Relaxed structures: ZnS

In ZnS, every Zn atom was replaced by Be, Cd or Hg. Each began in the structure of ZnS, and the atoms and the lattice relaxed within its symmetry.

ZnS (F-43m), relaxed in PW91 (SIESTA):
{"group": "F-43m", "cell": {"a": 5.482}, "sites": [["S", "4c", 0.25, 0.25, 0.25], ["Zn", "4a", 0, 0, 0]]}

HgS (F-43m), relaxed in PW91 (SIESTA):
{"group": "F-43m", "cell": {"a": 6.026}, "sites": [["Hg", "4a", 0, 0, 0], ["S", "4c", 0.25, 0.25, 0.25]]}
